Relaxed structures: NbRuSb

In NbRuSb, every Sb atom was replaced by P, As or Bi. Each began in the structure of NbRuSb, and the atoms and the lattice relaxed within its symmetry.

NbRuSb (F-43m), relaxed in r2SCANh (VASP):
{"group": "F-43m", "cell": {"a": 6.14}, "sites": [["Nb", "4a", 0, 0, 0], ["Ru", "4c", 0.25, 0.25, 0.25], ["Sb", "4b", 0, 0, 0.5]]}

NbRuSb (F-43m), relaxed in HSE06 (VASP):
{"group": "F-43m", "cell": {"a": 6.12}, "sites": [["Nb", "4a", 0, 0, 0], ["Ru", "4c", 0.25, 0.25, 0.25], ["Sb", "4b", 0, 0, 0.5]]}

NbRuSb (F-43m), relaxed in optB88-vdW (SIESTA):
{"group": "F-43m", "cell": {"a": 6.218}, "sites": [["Nb", "4a", 0, 0, 0], ["Ru", "4c", 0.25, 0.25, 0.25], ["Sb", "4b", 0, 0, 0.5]]}

NbRuP (F-43m), relaxed in r2SCANh (VASP):
{"group": "F-43m", "cell": {"a": 5.801}, "sites": [["Nb", "4a", 0, 0, 0], ["P", "4b", 0, 0, 0.5], ["Ru", "4c", 0.25, 0.25, 0.25]]}

NbRuP (F-43m), relaxed in HSE06 (VASP):
{"group": "F-43m", "cell": {"a": 5.782}, "sites": [["Nb", "4a", 0, 0, 0], ["P", "4b", 0, 0, 0.5], ["Ru", "4c", 0.25, 0.25, 0.25]]}

NbRuP (F-43m), relaxed in optB88-vdW (SIESTA):
{"group": "F-43m", "cell": {"a": 5.865}, "sites": [["Nb", "4a", 0, 0, 0], ["P", "4b", 0, 0, 0.5], ["Ru", "4c", 0.25, 0.25, 0.25]]}

NbRuAs (F-43m), relaxed in r2SCANh (VASP):
{"group": "F-43m", "cell": {"a": 5.915}, "sites": [["As", "4b", 0, 0, 0.5], ["Nb", "4a", 0, 0, 0], ["Ru", "4c", 0.25, 0.25, 0.25]]}

NbRuAs (F-43m), relaxed in HSE06 (VASP):
{"group": "F-43m", "cell": {"a": 5.897}, "sites": [["As", "4b", 0, 0, 0.5], ["Nb", "4a", 0, 0, 0], ["Ru", "4c", 0.25, 0.25, 0.25]]}

NbRuAs (F-43m), relaxed in optB88-vdW (SIESTA):
{"group": "F-43m", "cell": {"a": 5.992}, "sites": [["As", "4b", 0, 0, 0.5], ["Nb", "4a", 0, 0, 0], ["Ru", "4c", 0.25, 0.25, 0.25]]}

NbRuBi (F-43m), relaxed in r2SCANh (VASP):
{"group": "F-43m", "cell": {"a": 6.253}, "sites": [["Bi", "4b", 0, 0, 0.5], ["Nb", "4a", 0, 0, 0], ["Ru", "4c", 0.25, 0.25, 0.25]]}

NbRuBi (F-43m), relaxed in HSE06 (VASP):
{"group": "F-43m", "cell": {"a": 6.231}, "sites": [["Bi", "4b", 0, 0, 0.5], ["Nb", "4a", 0, 0, 0], ["Ru", "4c", 0.25, 0.25, 0.25]]}

NbRuBi (F-43m), relaxed in optB88-vdW (SIESTA):
{"group": "F-43m", "cell": {"a": 6.334}, "sites": [["Bi", "4b", 0, 0, 0.5], ["Nb", "4a", 0, 0, 0], ["Ru", "4c", 0.25, 0.25, 0.25]]}

NbRuAs (F-43m), held on the lattice of NbRuSb, relaxed in r2SCANh (VASP):
{"group": "F-43m", "cell": {"a": 6.14}, "sites": [["As", "4b", 0, 0, 0.5], ["Nb", "4a", 0, 0, 0], ["Ru", "4c", 0.25, 0.25, 0.25]]}

NbRuAs (F-43m), held on the lattice of NbRuSb, relaxed in HSE06 (VASP):
{"group": "F-43m", "cell": {"a": 6.12}, "sites": [["As", "4b", 0, 0, 0.5], ["Nb", "4a", 0, 0, 0], ["Ru", "4c", 0.25, 0.25, 0.25]]}

NbRuAs (F-43m), held on the lattice of NbRuSb, relaxed in optB88-vdW (SIESTA):
{"group": "F-43m", "cell": {"a": 6.218}, "sites": [["As", "4b", 0, 0, 0.5], ["Nb", "4a", 0, 0, 0], ["Ru", "4c", 0.25, 0.25, 0.25]]}
